Computed properties of Ge2Sn4S4TeSe (Cm)

Ge2Sn4S4TeSe was built from PbSn2S2Se (Cmc21) by making a 2 + 2 superlattice of Se and Te (001) planes ({110} on the underlying tetragonal axes), then replacing Pb by Ge.

Structure relaxed by r2SCAN in the program VASP. Also run on that structure: the hybrid HSE06 (VASP).

Computing times, on virtual CPUs of a shared Intel Xeon server
Method | k-points | One run
r2SCAN (VASP) | 4×4×2 | not given
r2SCAN (GPAW) | 4×4×2 | 36 min on 8 CPUs
OFR2 (VASP) | 4×4×2 | not given
HSE06 (VASP) | 2×2×1 | not given
One run is the wall time to compute the 24-atom cell from scratch, at fixed geometry with those k-points, plus any analysis of its bands, orbitals and charges, which differs between methods.

A machine-learned potential finds that this structure, once disturbed, distorts and gains at least 16 meV per atom. Spin-orbit coupling is left out of the properties listed below, though the crystal holds Te. The formation energy's elemental references include the S8 molecule.

Property | Method and value
Band gap (eV) | r2SCAN gives 0.87, HSE06 gives 1.19
Formation energy (eV/atom) | r2SCAN gives −0.288
Volume per atom (Å³) | r2SCAN gives 26.68
Harmonic-mean electron mass (m_e) | r2SCAN gives 0.309

In r2SCAN the gap is nearly direct in this ordered cell; the conduction edge is mainly Sn p and Ge p. PBEsol in the program VASP disagrees on the volume per atom, giving 23.78 Å³.

At 0 K, the machine-learned potential PET-MAD-S 1.6 finds it unstable, with imaginary vibration at the zone centre (down to 105i cm⁻¹).

The crystal is monoclinic, Cm (No. 8), with a = 6.016 Å, b = 17.994 Å, c = 11.835 Å, β = 91.7°. Its sites are S 4b (0.200, 0.1474, 0.5150), 4b (0.208, 0.1499, 0.0178), 4b (0.292, 0.3525, 0.7621), 4b (0.300, 0.3500, 0.2588); Te 2a (0.273, 0, 0.7723), 2a (0.712, 0, 0.5130); Se 2a (0.234, 0, 0.2725), 2a (0.777, 0, 0.0176); Sn 4b (0.216, 0.1655, 0.7346), 4b (0.230, 0.1611, 0.2374), 4b (0.279, 0.3401, 0.9832), 4b (0.276, 0.3343, 0.4779); Ge 2a (0.217, 0, 0.4975), 2a (0.218, 0, 0.0092), 2a (0.769, 0, 0.7513), 2a (0.799, 0, 0.2447).